Relaxed structures: NiZnGa

One point defect at a time was put into NiZnGa: Ni vacancy; Zn-on-Ni antisite; Ni-on-Ga antisite. The perfect cell has 24 atoms. Its lattice was held, and the atoms relaxed.

A neutral Ni vacancy in NiZnGa (P42/mmc), 24-atom cell, relaxed in r2SCAN:
{"group": "I-4m2", "cell": {"a": 8.27, "c": 10.34}, "sites": [["Ga", "8i", 0, 0.2478, 0.6262], ["Ga", "8i", 0, 0.2488, 0.1267], ["Ni", "2a", 0, 0, 0], ["Ni", "2c", 0, 0.5, 0.25], ["Ni", "2d", 0, 0.5, 0.75], ["Ni", "4e", 0, 0, 0.2519], ["Ni", "4f", 0, 0.5, 0.0008], ["Zn", "8i", 0, 0.2434, 0.3798], ["Zn", "8i", 0, 0.2496, 0.8756]]}

A neutral Ni vacancy in NiZnGa (P42/mmc), 24-atom cell, relaxed in PBEsol:
{"group": "I-4m2", "cell": {"a": 8.238, "c": 10.321}, "sites": [["Ga", "8i", 0, 0.2469, 0.6256], ["Ga", "8i", 0, 0.2492, 0.1266], ["Ni", "2a", 0, 0, 0], ["Ni", "2c", 0, 0.5, 0.25], ["Ni", "2d", 0, 0.5, 0.75], ["Ni", "4e", 0, 0, 0.2512], ["Ni", "4f", 0, 0.5, 0.0008], ["Zn", "8i", 0, 0.2431, 0.3798], ["Zn", "8i", 0, 0.2498, 0.8755]]}

A neutral Zn-on-Ni antisite in NiZnGa (P42/mmc), 24-atom cell, relaxed in r2SCAN:
{"group": "I-4m2", "cell": {"a": 8.27, "c": 10.34}, "sites": [["Ga", "8i", 0, 0.2477, 0.1254], ["Ga", "8i", 0, 0.259, 0.629], ["Ni", "2a", 0, 0, 0], ["Ni", "2c", 0, 0.5, 0.25], ["Ni", "2d", 0, 0.5, 0.75], ["Ni", "4e", 0, 0, 0.2575], ["Ni", "4f", 0, 0.5, 0.0002], ["Zn", "2b", 0, 0, 0.5], ["Zn", "8i", 0, 0.2476, 0.8757], ["Zn", "8i", 0, 0.2566, 0.3737]]}

A neutral Zn-on-Ni antisite in NiZnGa (P42/mmc), 24-atom cell, relaxed in PBEsol:
{"group": "I-4m2", "cell": {"a": 8.238, "c": 10.321}, "sites": [["Ga", "8i", 0, 0.2479, 0.1253], ["Ga", "8i", 0, 0.2586, 0.6289], ["Ni", "2a", 0, 0, 0], ["Ni", "2c", 0, 0.5, 0.25], ["Ni", "2d", 0, 0.5, 0.75], ["Ni", "4e", 0, 0, 0.2572], ["Ni", "4f", 0, 0.5, 0.0002], ["Zn", "2b", 0, 0, 0.5], ["Zn", "8i", 0, 0.2477, 0.8757], ["Zn", "8i", 0, 0.2562, 0.3739]]}

A neutral Ni-on-Ga antisite in NiZnGa (P42/mmc), 24-atom cell, relaxed in r2SCAN:
{"group": "Immm", "cell": {"a": 8.27, "b": 8.27, "c": 10.34}, "sites": [["Ga", "2a", 0, 0, 0], ["Ga", "2b", 0, 0.5, 0.5], ["Ga", "2d", 0, 0.5, 0], ["Ga", "8k", 0.25, 0.25, 0.25], ["Ni", "2c", 0, 0, 0.5], ["Ni", "8m", 0.2451, 0.5, 0.1256], ["Ni", "8m", 0.2482, 0, 0.1244], ["Zn", "4i", 0, 0, 0.2595], ["Zn", "4j", 0, 0.5, 0.251], ["Zn", "8n", 0.2058, 0.2435, 0.5]]}

A neutral Ni-on-Ga antisite in NiZnGa (P42/mmc), 24-atom cell, relaxed in PBEsol:
{"group": "Immm", "cell": {"a": 8.238, "b": 8.238, "c": 10.321}, "sites": [["Ga", "2a", 0, 0, 0], ["Ga", "2b", 0, 0.5, 0.5], ["Ga", "2d", 0, 0.5, 0], ["Ga", "8k", 0.25, 0.25, 0.25], ["Ni", "2c", 0, 0, 0.5], ["Ni", "8m", 0.2449, 0.5, 0.1253], ["Ni", "8m", 0.2478, 0, 0.1243], ["Zn", "4i", 0, 0, 0.2597], ["Zn", "4j", 0, 0.5, 0.2512], ["Zn", "8n", 0.1999, 0.2435, 0.5]]}
